Orthorhombic Na2PbO2 from first principles

This crystal was built from Na2SnO2 (P212121) by replacing Sn by Pb.

PBEsol: plane-wave DFT (our DFT code), gave the structure
HSE06@PBE: hybrid DFT (GPAW), at the PBEsol geometry
SevenNet-l3i5+D3(BJ): machine-learned potential, relaxed for itself

Computing times, on virtual CPUs of a shared Intel Xeon (Granite Rapids) server
Method | k-points | One run
PBEsol (our DFT code) | 5×4×2 | 2.4 min on 1 CPU
r2SCAN (our DFT code) | 5×4×2 | 4.5 min on 4 CPUs
HSE06@PBE (GPAW) | 3×2×1 | not given
SevenNet-l3i5+D3(BJ) | n/a | 1.5 s on 1 CPU
One run is the wall time to compute the 20-atom cell from scratch, at fixed geometry with those k-points, plus any analysis of its bands, orbitals and charges, which differs between methods.

The HSE06@PBE k-mesh misses a band edge, which was reached by a step of 0.51 eV along the PBEsol bands. Spin-orbit coupling is left out of the properties listed below, though the crystal holds Pb. In PBEsol, the conduction edge lies off the points of symmetry and was only roughly located, which at times puts the electron mass 10% or more off.

data_Na2PbO2
_symmetry_space_group_name_H-M 'P212121'
_symmetry_Int_Tables_number 19
_cell_length_a 5.03
_cell_length_b 6.752
_cell_length_c 9.823
_cell_angle_alpha 90
_cell_angle_beta 90
_cell_angle_gamma 90
loop_
_atom_site_label
_atom_site_fract_x
_atom_site_fract_y
_atom_site_fract_z
O1 0.4997 0.1109 0.0854
O2 0.0372 0.3511 0.5638
Na1 0.0019 0.1268 0.0689
Na2 0.0029 0.1314 0.7544
Pb1 0.0058 0.6024 0.077

Band gap (eV): PBEsol gives 2.20, HSE06@PBE gives 3.21
Formation energy (eV/atom): PBEsol gives −1.270, SevenNet-l3i5+D3(BJ) gives −1.342
Volume per atom (Å³): PBEsol gives 16.68, SevenNet-l3i5+D3(BJ) gives 16.47
Bulk modulus (GPa): PBEsol gives 29, SevenNet-l3i5+D3(BJ) gives 23
Harmonic-mean electron mass (m_e): PBEsol gives 0.977
Harmonic-mean hole mass (m_e): PBEsol gives 1.05

In PBEsol the gap is indirect; the valence edge is mainly O p; the conduction edge is mainly Pb p and O p.

At 0 K, PBEsol finds no imaginary vibration at the zone centre.